NiZnGe (P4/nmm)

NiZnGe was derived from NiAlGe (P4/nmm) by replacing Al by Zn.

Our DFT code relaxed the cell in r2SCAN, with our DFT code's soft PAW datasets, plane waves to 500 eV, Gaussian smearing of 0.1 eV. A copy was also relaxed with PBEsol (our DFT code).

Computing times, on virtual CPUs of a shared AMD EPYC server
Method | k-points | One run
r2SCAN (our DFT code) | 10×10×7 | 64 s on 1 CPU
PBEsol (our DFT code) | 10×10×7 | 43 s on 1 CPU
r2SCAN+rVV10 (VASP) | 10×10×7 | not given
HSE06 (our DFT code) | 8×8×6 | 85 s on 4 CPUs
One run is the wall time to compute the 6-atom cell from scratch, at fixed geometry with those k-points, plus any analysis of its bands, orbitals and charges, which differs between methods.

The properties listed below are for a state with no moment on Ni. The plasma energy is the unscreened one, from the bands' slopes on the Fermi surface, which was sampled on a fine grid of its own, and not on the k-mesh. It is not the plasmon's energy, which is shifted by transitions between bands. Among metals that have been measured, Drude fits to optical data mostly come within 10% of such values for simple and noble metals. They are up to about 40% lower for transition metals and their compounds, and lower still for strongly correlated ones. The mean over directions is a root mean square. The resistivity is only the part that phonons cause in a perfect, ordered crystal, by the Boltzmann equation with harmonic phonons and no thermal expansion. In tests, half of 74 compounds measured 1.1 to 2 times r2SCAN's value, or 1.2 to 2.1 times PBEsol's, in part from their defects. A quarter measured more, carbides often several times as much, and a few about a third less than was computed. The mean over directions is the inverse of the mean conductivity, and is near a polycrystal's value.

Tetragonal, P4/nmm (No. 129, origin choice 1), with a = 3.871 Å, c = 5.627 Å
Zn 2c (1/2, 0, 0.294)
Ni 2a (0, 0, 0)
Ge 2c (0, 1/2, 0.264)

Property | Method and value
Formation energy (eV/atom) | r2SCAN gives −0.159, PBEsol gives −0.215
Volume per atom (Å³) | r2SCAN gives 14.05, PBEsol gives 13.86
Resistivity from phonons at 300 K (mean over directions), in μΩ cm | r2SCAN gives 14.9, PBEsol gives 13.7
Drude plasma energy (mean over directions), in eV | r2SCAN gives 6.16, PBEsol gives 6.09

It has no band gap in r2SCAN. It has none in HSE06 either.

At 0 K, r2SCAN finds no imaginary vibration in a supercell of 108 atoms.